Relaxed structures: ZnO

In ZnO, every O atom was replaced by S, Se or Te. Each began in the structure of ZnO, and the atoms and the lattice relaxed within its symmetry.

ZnSe (F-43m), relaxed in LDA (VASP):
{"group": "F-43m", "cell": {"a": 5.581}, "sites": [["Se", "4d", 0.25, 0.25, 0.75], ["Zn", "4a", 0, 0, 0]]}
